Relaxed structures: K4RuN6O12

One point defect at a time was put into K4RuN6O12: N vacancy; K vacancy (site 1 of 2). The perfect cell has 46 atoms. Its lattice was held, and the atoms relaxed.

K4RuN6O12 (R-3), relaxed in r2SCAN:
{"group": "R-3", "cell": {"a": 7.411, "c": 22.305}, "sites": [["K", "6c", 0, 0, 0.1908], ["K", "6c", 0, 0, 0.3799], ["N", "18f", 0.0765, 0.5434, 0.6123], ["O", "18f", 0.0223, 0.7508, 0.9027], ["O", "18f", 0.0271, 0.7621, 0.7138], ["Ru", "3a", 0, 0, 0]]}

K4RuN6O12 (R-3), relaxed in PBEsol:
{"group": "R-3", "cell": {"a": 7.423, "c": 22.295}, "sites": [["K", "6c", 0, 0, 0.1917], ["K", "6c", 0, 0, 0.3782], ["N", "18f", 0.0786, 0.5363, 0.6125], ["O", "18f", 0.0244, 0.27, 0.9026], ["O", "18f", 0.026, 0.2669, 0.7133], ["Ru", "3a", 0, 0, 0]]}

A neutral N vacancy in K4RuN6O12 (R-3), 46-atom cell, spin-polarized, relaxed in r2SCAN:
45
Lattice="3.7054 6.4179 0 7.4108 0 0 -3.7054 2.1393 -14.8701" pbc="T T T"
Ru 0.022 8.543 -14.822
K 3.86 6.381 -13.861
O -1.064 2.627 -13.71
O 1.95 4.135 -13.731
O -0.791 5.998 -13.715
N -2.272 2.938 -13.595
N 2.29 2.935 -13.606
O 0.129 6.947 -13.57
O 1.764 2.281 -12.679
O 4.834 3.718 -12.659
K 0.004 4.322 -11.716
K 3.673 2.149 -10.629
O -1.093 2.69 -9.619
O 1.925 4.147 -9.619
O 6.6 6.024 -9.635
N 5.999 3.434 -8.663
N 1.443 3.5 -8.66
N 7.383 5.937 -8.659
O 1.841 2.326 -8.498
O 4.784 3.68 -8.503
K 3.711 6.429 -8.458
O 8.198 6.869 -8.491
Ru 7.409 4.289 -7.445
O -0.791 1.714 -6.386
K 3.703 2.153 -6.391
O 2.622 4.898 -6.388
O 5.569 6.254 -6.385
N 0.034 2.64 -6.229
N 1.407 5.14 -6.223
N 5.966 5.079 -6.224
O 0.841 2.543 -5.278
O 5.49 4.432 -5.265
O 8.497 5.871 -5.26
K 3.709 6.423 -4.231
K 7.434 4.251 -3.134
O 5.621 6.212 -2.151
O 6.62 1.719 -2.119
O 2.641 4.811 -2.127
N 7.426 1.608 -1.163
N 5.172 5.587 -1.164
N 9.73 5.564 -1.178
O 8.271 2.523 -1.016
O 5.593 4.428 -0.973
O 8.516 5.832 -1.041
K 3.756 2.189 -0.916

A neutral N vacancy in K4RuN6O12 (R-3), 46-atom cell, spin-polarized, relaxed in PBEsol:
45
Lattice="3.7113 6.4281 0 7.4226 0 0 -3.7113 2.1427 -14.8631" pbc="T T T"
Ru 0.02 8.544 -14.814
K 3.888 6.385 -13.884
O -1.066 2.612 -13.73
O 1.977 4.14 -13.731
O -0.8 6.015 -13.704
N -2.277 2.911 -13.595
N 2.313 2.937 -13.601
O 0.119 6.975 -13.583
O 1.783 2.288 -12.67
O 4.844 3.681 -12.647
K -0.006 4.312 -11.73
K 3.67 2.164 -10.593
O -1.103 2.717 -9.609
O 1.904 4.14 -9.618
O 6.65 6.021 -9.645
N 1.422 3.5 -8.651
N 6.009 3.466 -8.652
N 7.415 5.936 -8.653
O 1.822 2.324 -8.48
O 4.793 3.719 -8.487
O 8.223 6.876 -8.467
K 3.712 6.449 -8.414
Ru 7.42 4.301 -7.442
O -0.814 1.737 -6.391
K 3.707 2.164 -6.423
O 2.623 4.892 -6.401
O 5.597 6.278 -6.396
N 0.015 2.663 -6.23
N 1.405 5.131 -6.226
N 5.994 5.102 -6.227
O 0.82 2.56 -5.275
O 5.515 4.461 -5.263
O 8.513 5.857 -5.254
K 3.711 6.436 -4.247
K 7.445 4.259 -3.115
O 5.591 6.191 -2.165
O 6.658 1.713 -2.126
O 2.635 4.838 -2.129
N 7.457 1.598 -1.162
N 5.157 5.577 -1.162
N 9.743 5.59 -1.174
O 8.305 2.513 -1.006
O 5.595 4.424 -0.955
O 8.529 5.867 -1.033
K 3.762 2.216 -0.867

A neutral K vacancy (site 1 of 2) in K4RuN6O12 (R-3), 46-atom cell, spin-polarized, relaxed in r2SCAN:
{"group": "R3", "cell": {"a": 7.411, "c": 44.61}, "sites": [["K", "3a", 0, 0, 0.0949], ["K", "3a", 0, 0, 0.1887], ["K", "3a", 0, 0, 0.3116], ["K", "3a", 0, 0, 0.5949], ["K", "3a", 0, 0, 0.6934], ["K", "3a", 0, 0, 0.8082], ["K", "3a", 0, 0, 0.9042], ["N", "9b", 0.0754, 0.5326, 0.194], ["N", "9b", 0.0764, 0.5245, 0.6937], ["N", "9b", 0.1893, 0.7817, 0.1397], ["N", "9b", 0.2034, 0.7962, 0.6391], ["O", "9b", 0.0124, 0.2735, 0.0477], ["O", "9b", 0.021, 0.2713, 0.5486], ["O", "9b", 0.0218, 0.2627, 0.6427], ["O", "9b", 0.031, 0.2692, 0.1427], ["O", "9b", 0.057, 0.6748, 0.1208], ["O", "9b", 0.0884, 0.694, 0.6177], ["O", "9b", 0.0947, 0.6929, 0.5241], ["O", "9b", 0.0984, 0.702, 0.0227], ["Ru", "3a", 0, 0, 0.4998], ["Ru", "3a", 0, 0, 0.9998]]}

A neutral K vacancy (site 1 of 2) in K4RuN6O12 (R-3), 46-atom cell, spin-polarized, relaxed in PBEsol (doubtful):
{"group": "R3", "cell": {"a": 7.423, "c": 44.589}, "sites": [["K", "3a", 0, 0, 0.0963], ["K", "3a", 0, 0, 0.1912], ["K", "3a", 0, 0, 0.3072], ["K", "3a", 0, 0, 0.4047], ["K", "3a", 0, 0, 0.6875], ["K", "3a", 0, 0, 0.812], ["K", "3a", 0, 0, 0.9046], ["N", "9b", 0.0758, 0.5526, 0.1934], ["N", "9b", 0.0761, 0.5364, 0.6943], ["N", "9b", 0.1934, 0.4122, 0.6399], ["N", "9b", 0.202, 0.411, 0.1395], ["O", "9b", 0.0068, 0.7219, 0.5454], ["O", "9b", 0.0257, 0.7587, 0.1428], ["O", "9b", 0.0295, 0.7586, 0.0491], ["O", "9b", 0.0355, 0.7631, 0.6442], ["O", "9b", 0.0747, 0.3957, 0.6192], ["O", "9b", 0.0859, 0.3972, 0.1181], ["O", "9b", 0.0895, 0.4018, 0.0237], ["O", "9b", 0.093, 0.395, 0.5239], ["Ru", "3a", 0, 0, 0.0004], ["Ru", "3a", 0, 0, 0.5001]]}
